Relaxed structures from a DFT study of Ge on Si's site in Si2ON2 (Cmc21)

They can include metastable forms and reference structures, such as a clean host or a free molecule. Learned potentials proposed many of the starting structures, and made any amorphous part.

A periodic cell (GeN64O32Si63, charge -2), relaxed in r2SCAN:
160
Lattice="-8.8846 0 9.712 8.8846 0 9.712 -8.8846 11.0019 0" pbc="T T T"
Si -2.848 3.562 0.03
N -6.373 7.562 0.748
O -0.378 0.717 1.661
Si -1.572 4.689 2.445
Si -6.008 7.44 2.425
Si -7.367 10.167 2.437
Si -10.254 10.37 2.374
Si -2.854 1.93 2.452
O -4.438 7.083 2.682
O -8.847 9.664 2.923
N 1.984 0.647 3.222
N -2.485 3.454 3.211
N -6.941 6.192 3.179
N -6.333 8.948 3.174
N -2.158 0.644 3.328
Si -6.006 3.583 4.847
Si -11.717 9.118 4.811
Si -6.009 9.086 4.849
Si -1.614 0.834 4.901
Si 1.559 0.813 4.862
Si -2.859 3.597 4.878
Si -7.309 6.334 4.853
Si -1.559 6.345 4.872
O -0.017 1.145 5.095
O -4.437 3.932 5.098
O -8.879 6.644 5.114
O -4.439 9.411 5.14
N -6.349 2.067 5.584
N 2.495 2.055 5.627
N -6.939 4.819 5.606
N -1.937 4.842 5.634
N -6.377 7.568 5.609
N -2.483 7.583 5.626
N -6.95 10.307 5.627
N -2.481 2.113 5.667
N -10.843 10.335 5.672
Si -6.014 1.905 7.275
Si 2.9 1.913 7.292
Si -2.862 1.951 7.322
Si -10.467 4.693 7.303
Si -7.312 4.67 7.28
Si -1.565 4.689 7.306
Si 1.583 4.668 7.286
Si -6.012 7.422 7.282
Si -2.862 7.442 7.298
Si -11.751 7.451 7.286
Si -10.468 10.187 7.322
Si -7.318 10.172 7.294
Si -1.556 10.21 7.341
O -4.431 1.643 7.548
O 4.474 1.593 7.547
O 0.009 4.349 7.54
O -8.89 4.369 7.525
O -4.438 7.098 7.528
O -8.89 9.866 7.576
N -6.914 0.653 7.93
N 1.953 0.681 8.048
N -6.409 3.42 8.034
N 2.519 3.431 8.039
N -6.939 6.181 8.037
N 1.949 6.179 8.036
N -6.398 8.924 8.043
N -2.511 8.948 8.041
N -1.949 0.699 8.077
N -2.49 3.458 8.074
N -10.83 6.208 8.052
N -1.936 6.197 8.052
N -11.399 8.949 8.073
Si -1.583 0.841 9.745
Si 1.567 0.826 9.716
Ge -7.754 0.889 9.655
Si -6.058 3.541 9.72
Si -2.89 3.59 9.739
Si 2.882 3.579 9.714
Si -10.467 6.349 9.726
Si -7.317 6.33 9.711
Si -1.584 6.34 9.732
Si 1.577 6.334 9.711
Si -14.951 9.112 9.719
Si -11.79 9.097 9.74
Si -6.025 9.072 9.714
Si -2.879 9.085 9.722
Si 7.579 0.819 9.906
O -0.004 1.149 9.975
O -4.475 3.868 9.961
O 4.453 3.889 9.977
O 0 6.638 9.961
O -8.889 6.671 9.956
O -13.361 9.421 9.976
O -4.463 9.392 9.95
N -1.947 10.272 10.439
N -6.491 2.082 10.488
N -2.494 2.088 10.497
N 2.48 2.076 10.461
N 6.46 2.089 10.496
N -10.836 4.844 10.487
N -6.951 4.825 10.463
N -1.97 4.831 10.489
N 1.945 4.819 10.461
N -11.387 7.591 10.492
N -6.388 7.562 10.468
N -2.519 7.562 10.467
N -15.942 10.27 10.469
N -10.855 10.336 10.497
N -6.957 10.313 10.466
Si -6.062 1.901 12.125
Si 2.858 1.941 12.13
Si -7.304 4.668 12.14
Si 1.562 4.687 12.134
Si -5.989 7.423 12.136
Si -7.316 10.178 12.143
Si -2.887 1.938 12.165
Si -1.591 4.696 12.161
Si -11.756 7.438 12.166
Si -2.833 7.506 12.16
Si -10.473 10.193 12.168
O 4.43 1.68 12.338
O -4.463 1.627 12.358
O -8.881 4.382 12.395
O -0.011 4.367 12.38
O -4.417 7.135 12.392
O -8.894 9.871 12.394
N -1.962 0.697 12.93
N 1.948 0.689 12.886
N -6.402 3.421 12.91
N -2.502 3.444 12.926
N 2.478 3.447 12.892
N -10.819 6.204 12.913
N -6.912 6.176 12.895
N -1.946 6.206 12.907
N -11.388 8.948 12.926
N -6.387 8.93 12.879
N -2.44 9 12.873
Si -5.99 9.071 14.547
Si -1.566 0.845 14.605
Si 1.589 0.823 14.568
Si -6.02 3.559 14.575
Si -2.868 3.583 14.604
Si -7.291 6.326 14.565
Si -1.576 6.356 14.577
Si -11.747 9.103 14.606
O 0.016 1.161 14.805
O -4.449 3.888 14.832
O -8.865 6.66 14.812
O -4.425 9.401 14.792
N -6.938 4.814 15.325
N -1.961 4.846 15.343
N -6.363 7.562 15.318
N -2.48 7.605 15.333
N -6.946 10.29 15.276
N -2.474 2.088 15.372
N -10.825 10.342 15.362
Si -6.006 7.426 16.998
Si -7.3 10.165 16.961
Si -2.81 1.903 17.069
O -4.434 7.092 17.236
O -8.871 9.807 17.219
N -6.38 8.927 17.741
N -1.858 0.708 17.83
N -2.493 3.453 17.776

A periodic cell (GeN64O32Si63, charge -3, atomic moments summing to 0.5 μB), relaxed in r2SCAN:
160
Lattice="-8.8846 0 9.712 8.8846 0 9.712 -8.8846 11.0019 0" pbc="T T T"
Si -2.831 3.503 0.016
N -6.378 7.596 0.738
O -0.421 0.659 1.698
Si -2.849 1.886 2.421
Si -1.566 4.651 2.43
Si -6.023 7.476 2.416
Si -7.404 10.225 2.387
Si -10.269 10.338 2.372
O -4.456 7.08 2.677
O -8.848 9.644 2.934
N -6.344 8.987 3.149
N 1.984 0.683 3.2
N -2.466 3.408 3.197
N -6.948 6.216 3.173
N -2.213 0.593 3.333
Si 1.545 0.829 4.832
Si -5.994 3.59 4.841
Si -7.315 6.337 4.849
Si -11.72 9.092 4.806
Si -6.03 9.104 4.823
Si -1.633 0.802 4.885
Si -2.849 3.564 4.859
Si -1.568 6.319 4.857
Si -2.877 9.076 4.873
O -0.039 1.135 5.069
O -4.42 3.934 5.073
O -8.888 6.629 5.118
O -4.451 9.389 5.128
N -6.339 2.077 5.571
N 2.455 2.074 5.627
N -6.92 4.83 5.605
N -1.925 4.81 5.618
N -2.506 7.55 5.607
N -6.403 7.588 5.596
N -6.957 10.327 5.617
N -2.49 2.083 5.66
N -10.84 10.304 5.67
Si -6.029 1.909 7.277
Si -2.877 1.925 7.312
Si 2.87 1.926 7.284
Si -7.296 4.663 7.283
Si -1.561 4.662 7.292
Si 1.587 4.688 7.288
Si -11.757 7.422 7.282
Si -6.031 7.426 7.268
Si -2.879 7.41 7.283
Si -10.477 10.163 7.319
Si -7.33 10.181 7.28
Si -1.578 10.174 7.313
O -4.444 1.615 7.539
O 4.439 1.607 7.521
O -8.881 4.366 7.503
O 0.016 4.352 7.533
O -4.46 7.078 7.5
O -8.898 9.859 7.574
N -6.988 0.677 7.877
N 1.922 0.693 8.04
N -6.36 3.439 8.03
N 2.51 3.446 8.039
N -10.842 6.175 8.046
N -6.957 6.188 8.031
N -1.949 6.165 8.041
N 1.946 6.2 8.033
N -6.415 8.929 8.028
N -2.528 8.908 8.027
N -1.971 0.671 8.073
N -2.46 3.419 8.065
N -11.396 8.918 8.07
Ge -7.839 1.061 9.589
Si -1.617 0.824 9.742
Si 1.54 0.833 9.71
Si -5.961 3.558 9.726
Si -2.863 3.597 9.727
Si 2.884 3.585 9.711
Si -10.483 6.316 9.721
Si -7.327 6.305 9.71
Si -1.574 6.32 9.718
Si 1.585 6.359 9.709
Si -2.901 9.045 9.712
Si -11.809 9.076 9.732
Si -6.053 9.064 9.703
Si -14.984 9.17 9.715
Si 7.599 0.712 9.877
O -4.401 4.063 9.883
O 0.003 6.651 9.945
O -4.489 9.341 9.936
O -0.037 1.144 9.972
O 4.463 3.848 9.962
O -8.905 6.642 9.951
O -13.372 9.43 9.956
N -2.544 7.513 10.449
N -15.968 10.337 10.432
N 6.47 2.03 10.47
N -6.152 2.087 10.489
N -2.544 2.07 10.494
N 2.442 2.089 10.456
N -10.84 4.808 10.475
N -6.932 4.81 10.461
N -1.888 4.796 10.476
N 1.966 4.842 10.461
N -11.411 7.562 10.478
N -6.421 7.559 10.462
N -2.009 10.22 10.464
N -10.86 10.31 10.489
N -6.968 10.32 10.455
Si -5.972 1.911 12.13
Si 2.852 1.948 12.12
Si -7.289 4.656 12.135
Si 1.583 4.705 12.134
Si -5.995 7.416 12.125
Si -2.836 7.474 12.147
Si -7.311 10.174 12.137
Si -2.873 1.921 12.183
Si -1.562 4.68 12.158
Si -11.771 7.409 12.153
Si -10.462 10.164 12.157
O 4.422 1.684 12.299
O -8.872 4.378 12.391
O 0.016 4.362 12.392
O -4.425 7.108 12.376
O -8.885 9.827 12.377
O -4.409 1.593 12.547
N -1.913 0.68 12.903
N 1.94 0.693 12.874
N -6.379 3.432 12.915
N -2.478 3.435 12.918
N 2.496 3.459 12.884
N -10.835 6.169 12.899
N -6.922 6.179 12.89
N -1.945 6.182 12.901
N -11.393 8.922 12.907
N -6.373 8.93 12.868
N -2.437 8.951 12.879
Si -5.99 9.075 14.541
Si -1.559 0.818 14.591
Si 1.595 0.828 14.565
Si -6.022 3.567 14.574
Si -2.869 3.562 14.594
Si -7.296 6.328 14.559
Si -1.581 6.333 14.573
O 0.018 1.154 14.805
O -4.446 3.881 14.835
O -8.877 6.647 14.797
O -4.422 9.389 14.794
N -2.486 2.058 15.341
N -6.933 4.825 15.329
N -1.959 4.822 15.333
N -6.373 7.568 15.309
N -2.49 7.577 15.33
N -10.834 10.31 15.325
N -6.944 10.293 15.258
Si -7.335 10.171 16.948
Si -2.836 1.87 17.04
Si -1.58 4.66 17.004
Si -6.014 7.45 16.993
O -8.895 9.742 17.135
O -4.445 7.092 17.232
N -6.387 8.95 17.73
N -1.929 0.653 17.779
N -2.492 3.417 17.756

A periodic cell (GeN64O32Si63, charge -1, atomic moments summing to 0.7 μB), relaxed in r2SCAN:
160
Lattice="-8.8846 0 9.712 8.8846 0 9.712 -8.8846 11.0019 0" pbc="T T T"
N -6.377 7.545 0.753
O -0.298 1.3 0.905
Si -1.591 4.672 2.448
Si -6.036 7.428 2.432
Si -7.356 10.172 2.421
Si -2.953 1.936 2.473
O -4.462 7.109 2.712
O -8.927 9.864 2.754
N -2.032 0.683 3.223
N 1.95 0.663 3.193
N -2.525 3.443 3.206
N -6.963 6.183 3.187
N -6.421 8.927 3.193
Si -6.021 3.577 4.843
Si -1.591 0.837 4.869
Si 1.564 0.811 4.853
Si -2.877 3.597 4.88
Si -7.325 6.318 4.865
Si -1.581 6.345 4.875
Si -11.771 9.086 4.881
Si -6.035 9.07 4.859
Si -2.882 9.102 4.897
O -0.01 1.138 5.095
O -4.453 3.926 5.105
O -8.895 6.65 5.123
O -4.463 9.404 5.12
N 2.492 2.046 5.625
N -6.351 2.054 5.564
N -2.468 2.102 5.636
N -6.962 4.802 5.611
N -1.957 4.842 5.635
N -6.39 7.554 5.617
N -2.498 7.589 5.639
N -10.857 10.335 5.641
N -6.963 10.304 5.623
Si -5.972 1.9 7.243
Si 2.867 1.901 7.296
Si -2.827 1.953 7.305
Si -7.323 4.642 7.289
Si -1.572 4.696 7.305
Si 1.568 4.657 7.287
Si -11.764 7.428 7.311
Si -6.028 7.408 7.291
Si -2.873 7.443 7.31
Si -10.477 10.18 7.31
Si -7.333 10.161 7.291
Si -1.557 10.204 7.349
O -4.392 1.676 7.517
O -8.903 4.34 7.543
O -0.004 4.356 7.534
O -4.449 7.111 7.546
O -8.906 9.84 7.546
O 4.442 1.577 7.55
N -6.771 0.591 7.887
N -6.395 3.4 8.029
N 2.479 3.409 8.045
N -6.955 6.162 8.04
N 1.941 6.158 8.044
N -6.416 8.915 8.044
N -1.934 0.693 8.067
N 1.93 0.666 8.052
N -2.458 3.448 8.075
N -10.836 6.192 8.069
N -1.95 6.2 8.064
N -11.408 8.942 8.067
N -2.504 8.951 8.072
Ge -7.589 0.922 9.639
Si -1.585 0.836 9.744
Si 1.563 0.819 9.725
Si -6.01 3.553 9.71
Si -2.872 3.593 9.735
Si 2.826 3.586 9.72
Si 5.926 3.605 9.745
Si -10.482 6.331 9.745
Si -7.333 6.301 9.714
Si -1.583 6.341 9.739
Si 1.557 6.328 9.714
Si -14.954 9.09 9.714
Si -11.796 9.091 9.738
Si -6.05 9.058 9.716
Si -2.904 9.075 9.741
Si 7.218 0.876 9.86
O -4.44 3.946 9.932
O -0.008 1.151 9.987
O 4.37 4.025 9.953
O -8.904 6.639 9.979
O -0.012 6.683 9.962
O -13.368 9.414 9.963
O -4.482 9.38 9.96
N -6.332 2.078 10.489
N -2.506 2.082 10.501
N 2.5 2.061 10.473
N 6.126 2.069 10.484
N -10.866 4.819 10.494
N -6.955 4.798 10.464
N -1.947 4.83 10.499
N 1.865 4.803 10.466
N -6.409 7.545 10.462
N -11.407 7.581 10.496
N -2.52 7.568 10.493
N -15.921 10.264 10.473
N -10.861 10.331 10.497
N -6.97 10.303 10.47
N -2.024 10.314 10.513
Si -6.018 1.905 12.14
Si -7.325 4.643 12.138
Si 1.535 4.68 12.146
Si -6.031 7.397 12.131
Si -7.336 10.156 12.145
Si -2.88 1.926 12.176
Si 2.823 1.923 12.159
Si -1.596 4.68 12.175
Si -11.776 7.434 12.173
Si -2.888 7.428 12.167
Si -10.476 10.178 12.168
Si -1.605 10.192 12.171
O -4.442 1.593 12.444
O -0.029 4.35 12.428
O -8.904 4.353 12.4
O -4.459 7.076 12.389
O -8.907 9.819 12.389
O 4.374 1.607 12.503
N -1.939 0.69 12.931
N 1.887 0.676 12.884
N -6.398 3.416 12.912
N -2.514 3.437 12.933
N 2.468 3.445 12.886
N -10.841 6.191 12.915
N -6.955 6.16 12.892
N -1.963 6.189 12.927
N -11.402 8.946 12.932
N -6.391 8.911 12.874
N -2.524 8.933 12.923
Si -6.027 9.043 14.548
Si -1.571 0.838 14.61
Si 1.568 0.808 14.574
Si -6.028 3.555 14.578
Si -2.882 3.579 14.609
Si -7.319 6.305 14.565
Si -1.586 6.335 14.599
O 0.003 1.159 14.848
O -4.458 3.889 14.847
O -8.888 6.652 14.822
O -4.464 9.39 14.826
N -6.957 4.797 15.326
N -6.375 7.532 15.313
N -6.994 10.257 15.256
N -2.488 2.079 15.374
N -1.967 4.83 15.359
N -2.5 7.582 15.354
N -10.851 10.345 15.382
Si -1.592 4.676 17.033
Si -6.018 7.396 16.996
Si -7.285 10.143 16.952
Si -2.863 1.924 17.053
O -4.445 7.072 17.247
O -8.87 9.86 17.241
N -6.406 8.886 17.743
N -1.91 0.715 17.845
N -2.537 3.451 17.791

A periodic cell (GeN32O16Si31, charge -2), relaxed in r2SCAN:
80
Lattice="8.8846 -5.5009 0 -8.8846 -5.5009 0 0 -5.5009 -9.712" pbc="T T T"
Si -1.529 -10.215 -9.709
Si -2.814 -7.435 -9.697
O 4.472 -12.706 -9.487
O -4.519 -12.363 -9.54
Si 7.391 -10.056 -9.537
O 0.055 -9.9 -9.479
N 5.996 -8.983 -9.17
N 2.405 -14.431 -8.995
N -1.933 -11.735 -8.974
N 2.039 -11.672 -9.002
N -2.433 -8.963 -8.959
N 2.574 -8.921 -9.011
N 1.784 -6.253 -8.987
N 6.965 -11.695 -8.939
O -0.884 -14.931 -8.097
Si -6.04 -9.121 -7.364
Si 6.258 -9.125 -7.412
Si -1.502 -11.861 -7.307
Si 1.678 -11.81 -7.333
Si -2.863 -9.133 -7.301
Si 3.01 -9.041 -7.335
Si -1.603 -6.336 -7.25
Si 1.524 -6.35 -7.314
O 0.094 -12.029 -7.091
O -4.451 -9.449 -7.149
O 4.566 -9.206 -7.044
O -0.033 -6.642 -6.934
N 2.542 -13.098 -6.582
N -6.926 -10.349 -6.558
N 2.101 -10.319 -6.579
N 2.489 -7.569 -6.566
N -2.303 -13.137 -6.522
N -1.959 -10.377 -6.529
N -2.473 -7.657 -6.52
N -2.23 -4.997 -6.384
Si -1.525 -10.205 -4.869
Si 1.659 -10.179 -4.923
Si -5.986 -7.471 -4.914
Si -2.829 -7.474 -4.85
Si 6.088 -7.454 -4.891
Si 2.92 -7.421 -4.914
Si 1.557 -4.701 -4.903
Si -1.629 -4.732 -4.845
O 0.068 -9.878 -4.723
O 4.503 -7.088 -4.709
O -0.027 -4.408 -4.684
O -4.414 -7.192 -4.614
N 1.989 -11.712 -4.189
N 2.572 -8.935 -4.154
N -1.91 -11.695 -4.083
N -6.406 -8.958 -4.14
N -2.415 -8.966 -4.079
N 6.427 -8.937 -4.07
N -1.932 -6.232 -4.064
N 1.974 -6.199 -4.129
Si 2.904 -9.1 -2.467
Si -7.267 -6.34 -2.513
Si 1.601 -6.343 -2.455
Si 2.904 -3.592 -2.472
Si -2.81 -9.11 -2.395
Si -1.56 -6.351 -2.412
Si 7.364 -6.303 -2.397
Si -2.823 -3.566 -2.41
O -4.407 -9.448 -2.274
O 0.051 -12.196 -2.242
O 4.484 -9.381 -2.18
O 0.026 -6.668 -2.182
N 1.965 -10.341 -1.819
N -6.359 -7.583 -1.733
N -2.527 -7.554 -1.692
N 2.527 -7.582 -1.715
N 6.445 -7.565 -1.656
N -1.907 -4.827 -1.669
N 1.973 -4.827 -1.712
N -1.843 -10.3 -1.617
Ge 1.121 -10.132 -0.11
Si 2.887 -7.475 -0.034
Si -2.994 -7.412 -0.033
Si 1.645 -4.668 -0.027
Si 2.825 -1.862 -0.041

A periodic cell (GeN32O16Si31), relaxed in HSE06:
80
Lattice="8.8846 -5.5009 0 -8.8846 -5.5009 0 0 -5.5009 -9.712" pbc="T T T"
Si -1.574 -10.177 -9.707
Si 7.27 -10.15 -9.698
Si -2.85 -7.416 -9.71
O -4.47 -12.556 -9.497
O 4.469 -12.548 -9.496
O 0.002 -9.864 -9.466
O -0.088 -15.2 -9.4
N -2.588 -14.437 -8.958
N -1.96 -11.685 -8.952
N 1.952 -11.691 -8.961
N 6.962 -11.679 -8.953
N 2.516 -8.956 -8.964
N 2.587 -14.404 -8.937
N -2.495 -8.929 -8.95
N 1.894 -6.252 -8.946
Si -1.568 -11.836 -7.284
Si 1.574 -11.843 -7.29
Si -5.979 -9.078 -7.267
Si -2.852 -9.08 -7.273
Si 2.862 -9.089 -7.283
Si 5.99 -9.075 -7.275
Si -1.572 -6.319 -7.276
Si 1.564 -6.342 -7.272
O 0.002 -12.174 -7.056
O -4.416 -9.411 -6.994
O 4.427 -9.401 -6.995
O -0.006 -6.633 -6.992
N -2.499 -13.07 -6.524
N 2.51 -13.073 -6.528
N -6.923 -10.326 -6.541
N -1.921 -10.321 -6.526
N 1.932 -10.329 -6.538
N 6.924 -10.314 -6.527
N -2.491 -7.567 -6.525
N 2.491 -7.58 -6.53
Si -1.56 -10.171 -4.851
Si 1.576 -10.179 -4.863
Si -6.008 -7.431 -4.861
Si -2.866 -7.421 -4.853
Si 2.879 -7.426 -4.867
Si 6.021 -7.418 -4.852
Si -1.573 -4.669 -4.858
Si 1.576 -4.679 -4.867
O 0.01 -9.849 -4.601
O -4.439 -7.109 -4.605
O 4.448 -7.096 -4.615
O 0.004 -4.359 -4.63
N -1.944 -11.676 -4.095
N 1.94 -11.698 -4.124
N -6.388 -8.94 -4.108
N -2.484 -8.928 -4.097
N 2.517 -8.938 -4.123
N 6.401 -8.925 -4.095
N -1.951 -6.174 -4.096
N 1.95 -6.188 -4.107
Si 2.885 -9.078 -2.455
Si -7.318 -6.348 -2.458
Si -2.871 -9.079 -2.428
Si -1.573 -6.333 -2.425
Si 1.573 -6.339 -2.435
Si 7.312 -6.326 -2.422
Si -2.859 -3.579 -2.425
Si 2.866 -3.589 -2.436
O -0.001 -12.15 -2.184
O -4.445 -9.399 -2.196
O 4.452 -9.397 -2.188
O 0 -6.659 -2.195
N 1.935 -10.324 -1.759
N -1.958 -10.324 -1.664
N -6.404 -7.584 -1.681
N -2.5 -7.572 -1.668
N 2.497 -7.583 -1.675
N 6.407 -7.578 -1.667
N -1.945 -4.825 -1.666
N 1.948 -4.833 -1.676
Si -2.9 -7.414 0
Si 2.905 -7.405 -0.007
Ge -7.324 -4.652 -0.011
Si 1.575 -4.686 -0.003
Si 2.855 -1.943 -0.007

A periodic cell (GeN32O16Si31, charge -1, net moment 1 μB), relaxed in HSE06:
80
Lattice="8.8846 -5.5009 0 -8.8846 -5.5009 0 0 -5.5009 -9.712" pbc="T T T"
Si -2.969 -12.878 -9.694
Si -1.556 -10.167 -9.69
Si -2.865 -7.415 -9.7
Si 7.23 -10.102 -9.569
O 4.442 -12.611 -9.543
O -4.526 -12.474 -9.51
O 0.027 -9.885 -9.467
N 2.542 -14.457 -8.979
N 1.957 -11.719 -8.991
N 2.536 -8.964 -8.993
N 1.802 -6.256 -8.993
O -0.271 -15.182 -8.859
N -1.984 -11.669 -8.94
N 6.863 -11.662 -8.912
N -2.464 -8.915 -8.933
N 6.144 -8.907 -8.944
Si 1.583 -11.871 -7.319
Si -1.567 -11.824 -7.278
Si -5.999 -9.117 -7.334
Si -2.856 -9.073 -7.263
Si 2.837 -9.082 -7.306
Si -1.605 -6.294 -7.258
Si 1.518 -6.334 -7.327
Si 5.946 -9.042 -7.245
O 0.003 -12.163 -7.07
O -4.422 -9.423 -7.037
O -0.046 -6.618 -6.968
O 4.391 -9.359 -6.932
N 2.514 -13.109 -6.564
N -6.913 -10.353 -6.557
N 1.932 -10.35 -6.576
N 2.444 -7.579 -6.563
N -2.492 -13.045 -6.503
N -1.918 -10.31 -6.506
N 6.854 -10.304 -6.494
N -2.502 -7.564 -6.503
Si 1.608 -10.21 -4.891
Si -6.006 -7.484 -4.9
Si 2.877 -7.441 -4.908
Si 1.584 -4.717 -4.894
Si -1.575 -4.649 -4.852
Si -1.537 -10.146 -4.835
Si -2.862 -7.415 -4.833
Si 6.034 -7.376 -4.829
O 0.013 -4.381 -4.652
O 0.043 -9.853 -4.614
O -4.443 -7.148 -4.605
O 4.447 -7.081 -4.645
N 1.928 -11.757 -4.197
N 2.57 -8.968 -4.178
N -6.365 -8.991 -4.131
N -2.43 -8.898 -4.056
N 6.463 -8.87 -4.078
N 1.936 -6.226 -4.125
N -1.979 -6.144 -4.077
N -1.951 -11.628 -4.049
Si 2.947 -9.116 -2.499
Si -7.24 -6.367 -2.506
Si 1.572 -6.383 -2.453
Si 2.893 -3.633 -2.454
Si -2.837 -9.068 -2.388
Si -1.583 -6.315 -2.411
Si 7.371 -6.267 -2.377
Si -2.784 -3.525 -2.413
O 0.056 -12.105 -2.221
O -4.41 -9.442 -2.215
O 4.532 -9.294 -2.216
O -0.012 -6.668 -2.207
N 2.177 -10.435 -1.836
N -6.401 -7.646 -1.711
N 2.481 -7.634 -1.71
N 1.968 -4.877 -1.698
N -1.909 -4.798 -1.653
N -1.884 -10.267 -1.583
N -2.528 -7.538 -1.645
N 6.48 -7.537 -1.637
Ge 1.309 -10.102 -0.113
Si 2.873 -7.478 -0.034
Si 1.602 -4.707 -0.024
Si 2.803 -1.908 -0.03

A periodic cell (GeN32O16Si31, charge -2), relaxed in HSE06:
80
Lattice="8.8846 -5.5009 0 -8.8846 -5.5009 0 0 -5.5009 -9.712" pbc="T T T"
Si -2.87 -12.937 -9.693
Si -1.586 -10.158 -9.707
O 4.391 -12.671 -9.52
O -4.456 -12.619 -9.482
Si 7.573 -10.181 -9.542
O 0.001 -9.863 -9.512
N 2.373 -14.432 -8.975
N -7.039 -11.731 -8.999
N 1.935 -11.686 -8.996
N 6.89 -11.708 -8.995
N -2.497 -8.923 -8.969
N 2.49 -8.936 -9.006
N -2.407 -14.403 -8.943
N -1.971 -11.659 -8.949
O 8.499 -10.308 -8.091
Si -1.381 -6.131 -7.363
Si -1.586 -11.794 -7.28
Si 1.579 -11.829 -7.319
Si -6.04 -9.101 -7.346
Si 2.877 -9.053 -7.337
Si 6.044 -9.064 -7.277
Si -2.851 -8.993 -7.284
Si 1.514 -6.332 -7.322
O -0.003 -12.094 -7.065
O -4.442 -9.34 -7.112
O 4.449 -9.332 -7.136
O 0.034 -6.837 -6.84
N 2.477 -13.09 -6.567
N 1.986 -10.322 -6.575
N 2.531 -7.552 -6.579
N -2.433 -7.507 -6.558
N -2.472 -13.046 -6.506
N -6.882 -10.359 -6.534
N -1.969 -10.289 -6.522
N 6.733 -10.355 -6.405
Si 1.61 -10.184 -4.901
Si -1.554 -10.138 -4.858
Si -5.992 -7.455 -4.911
Si -2.825 -7.396 -4.906
Si 2.89 -7.421 -4.912
Si 1.575 -4.694 -4.892
Si 6.041 -7.385 -4.837
Si -1.605 -4.664 -4.836
O 0.037 -9.864 -4.661
O -4.424 -7.14 -4.661
O -0.003 -4.375 -4.661
O 4.457 -7.08 -4.627
N 1.961 -11.716 -4.179
N 2.543 -8.938 -4.165
N -1.946 -11.632 -4.075
N -6.377 -8.954 -4.13
N -2.433 -8.887 -4.082
N 6.434 -8.878 -4.069
N -1.971 -6.157 -4.06
N 1.951 -6.2 -4.125
Si 2.879 -9.1 -2.478
Si -7.281 -6.346 -2.5
Si 1.574 -6.338 -2.459
Si 2.914 -3.591 -2.46
Si -2.798 -9.083 -2.396
Si -1.588 -6.312 -2.411
Si 7.34 -6.277 -2.391
Si -2.85 -3.535 -2.419
O 0.028 -12.182 -2.239
O -4.395 -9.411 -2.224
O 4.462 -9.353 -2.213
O -0.004 -6.614 -2.192
N 1.992 -10.36 -1.812
N -6.364 -7.587 -1.719
N -2.49 -7.553 -1.651
N 2.456 -7.602 -1.709
N 6.396 -7.536 -1.673
N -1.956 -4.8 -1.664
N 1.977 -4.832 -1.706
N -1.855 -10.281 -1.613
Ge 1.15 -10.129 -0.104
Si 2.816 -7.473 -0.029
Si 1.578 -4.676 -0.037
Si -2.898 -1.912 -0.005
Si 2.838 -1.897 -0.029

A periodic cell (GeN32O16Si31, charge -3, net moment 1 μB), relaxed in HSE06:
80
Lattice="8.8846 -5.5009 0 -8.8846 -5.5009 0 0 -5.5009 -9.712" pbc="T T T"
Si -2.872 -13.001 -9.694
Si -1.628 -10.196 -9.699
O 4.441 -12.5 -9.597
O -4.458 -12.654 -9.491
Si 7.613 -10.281 -9.549
O -0.041 -9.88 -9.502
N -2.41 -14.473 -8.956
N 2.661 -14.405 -8.96
N 6.915 -11.783 -8.958
N -1.975 -11.71 -8.95
N 1.951 -11.66 -8.994
N -7.046 -11.644 -9.021
N -2.568 -8.97 -8.964
N 2.435 -8.889 -9.006
O -0.401 -4.836 -8.017
Si 1.486 -6.247 -7.358
Si -1.565 -11.841 -7.287
Si 1.601 -11.812 -7.319
Si -5.957 -9.065 -7.326
Si 6.032 -9.109 -7.297
Si -2.833 -9.026 -7.257
Si 2.849 -9.003 -7.345
Si -1.37 -6.157 -7.34
O 4.422 -9.311 -7.16
O 0.022 -12.123 -7.072
O -4.395 -9.362 -6.93
O 0.055 -6.838 -6.797
N 2.518 -13.047 -6.555
N 1.962 -10.284 -6.579
N 2.527 -7.493 -6.601
N -2.453 -13.095 -6.517
N -6.878 -10.299 -6.536
N -1.932 -10.329 -6.534
N -2.398 -7.546 -6.539
N 6.67 -10.406 -6.391
Si -1.558 -10.174 -4.86
Si 1.604 -10.157 -4.901
Si -5.987 -7.424 -4.898
Si -2.822 -7.427 -4.9
Si 2.876 -7.382 -4.935
Si 6.032 -7.422 -4.856
Si 1.563 -4.66 -4.902
Si -1.628 -4.695 -4.839
O 4.455 -7.084 -4.654
O -0.029 -4.377 -4.684
O 0.025 -9.875 -4.646
O -4.412 -7.143 -4.638
N 1.981 -11.677 -4.178
N 2.519 -8.892 -4.176
N -1.954 -11.675 -4.1
N -6.419 -8.912 -4.118
N -2.453 -8.928 -4.092
N 6.404 -8.915 -4.071
N -1.962 -6.191 -4.053
N 1.959 -6.158 -4.122
Si 2.847 -9.065 -2.482
Si -7.313 -6.311 -2.501
Si 1.581 -6.311 -2.452
Si -2.828 -9.127 -2.407
Si -1.59 -6.349 -2.403
Si 7.321 -6.316 -2.41
Si -2.876 -3.574 -2.419
Si 2.875 -3.546 -2.449
O 0.01 -12.23 -2.325
O -4.439 -9.388 -2.235
O 4.429 -9.374 -2.228
O 0.002 -6.607 -2.196
N 1.902 -10.301 -1.856
N -2.483 -7.601 -1.655
N 2.49 -7.556 -1.709
N 6.416 -7.594 -1.671
N -6.378 -7.536 -1.714
N -1.995 -4.845 -1.657
N 1.938 -4.792 -1.7
N -1.931 -10.346 -1.644
Ge 1.063 -9.942 -0.16
Si 2.884 -7.435 -0.017
Si 1.55 -4.654 -0.026
Si -2.891 -1.93 -0.005
Si 2.807 -1.836 -0.018
